Relaxed structures: Sn2GeSi

The amount of Sb in Sn2GeSi was varied, by putting it in place of one Ge atom in cells of 32 and 16 atoms. In each cell the atoms and the lattice relaxed.

Sb substituting for Ge in Sn2GeSi (P-4m2), 12.5% Sb, relaxed in r2SCAN (VASP):
{"group": "I-42m", "cell": {"a": 12.21, "c": 12.261}, "sites": [["Ge", "2b", 0, 0, 0.5], ["Ge", "4c", 0, 0.5, 0], ["Ge", "8i", 0.2481, 0.2481, 0.4984], ["Sb", "2a", 0, 0, 0], ["Si", "16j", 0.0013, 0.2519, 0.7479], ["Sn", "8i", 0.1244, 0.1244, 0.627], ["Sn", "8i", 0.1339, 0.1339, 0.1362], ["Sn", "16j", 0.1241, 0.3754, 0.8732]]}

Sb substituting for Ge in Sn2GeSi (P-4m2), 12.5% Sb, relaxed in PBEsol (VASP):
{"group": "I-42m", "cell": {"a": 12.171, "c": 12.221}, "sites": [["Ge", "2b", 0, 0, 0.5], ["Ge", "4c", 0, 0.5, 0], ["Ge", "8i", 0.2481, 0.2481, 0.4982], ["Sb", "2a", 0, 0, 0], ["Si", "16j", 0.0014, 0.2519, 0.7479], ["Sn", "8i", 0.1244, 0.1244, 0.627], ["Sn", "8i", 0.1339, 0.1339, 0.1362], ["Sn", "16j", 0.1241, 0.3754, 0.8731]]}

Sb substituting for Ge in Sn2GeSi (P-4m2), 12.5% Sb, relaxed in LAK (VASP):
{"group": "I-42m", "cell": {"a": 12.444, "c": 12.481}, "sites": [["Ge", "2b", 0, 0, 0.5], ["Ge", "4c", 0, 0.5, 0], ["Ge", "8i", 0.2482, 0.2482, 0.4987], ["Sb", "2a", 0, 0, 0], ["Si", "16j", 0.001, 0.2518, 0.748], ["Sn", "8i", 0.1242, 0.1242, 0.6273], ["Sn", "8i", 0.1332, 0.1332, 0.1359], ["Sn", "16j", 0.1239, 0.3753, 0.8731]]}

Sb substituting for Ge in Sn2GeSi (P-4m2), 25% Sb, relaxed in r2SCAN (VASP):
{"group": "I-4m2", "cell": {"a": 8.674, "c": 12.325}, "sites": [["Ge", "2c", 0, 0.5, 0.25], ["Ge", "4e", 0, 0, 0.2468], ["Sb", "2d", 0, 0.5, 0.75], ["Si", "8g", 0.2472, 0.2472, 0], ["Sn", "8i", 0, 0.2337, 0.6145], ["Sn", "8i", 0, 0.2516, 0.1231]]}

Sb substituting for Ge in Sn2GeSi (P-4m2), 25% Sb, relaxed in PBEsol (VASP):
{"group": "I-4m2", "cell": {"a": 8.645, "c": 12.282}, "sites": [["Ge", "2c", 0, 0.5, 0.25], ["Ge", "4e", 0, 0, 0.2465], ["Sb", "2d", 0, 0.5, 0.75], ["Si", "8g", 0.2469, 0.2469, 0], ["Sn", "8i", 0, 0.2335, 0.6144], ["Sn", "8i", 0, 0.2517, 0.123]]}

Sb substituting for Ge in Sn2GeSi (P-4m2), 25% Sb, relaxed in LAK (VASP):
{"group": "I-4m2", "cell": {"a": 8.841, "c": 12.593}, "sites": [["Ge", "2c", 0, 0.5, 0.25], ["Ge", "4e", 0, 0, 0.2474], ["Sb", "2d", 0, 0.5, 0.75], ["Si", "8g", 0.2482, 0.2482, 0], ["Sn", "8i", 0, 0.2358, 0.6152], ["Sn", "8i", 0, 0.2517, 0.1227]]}
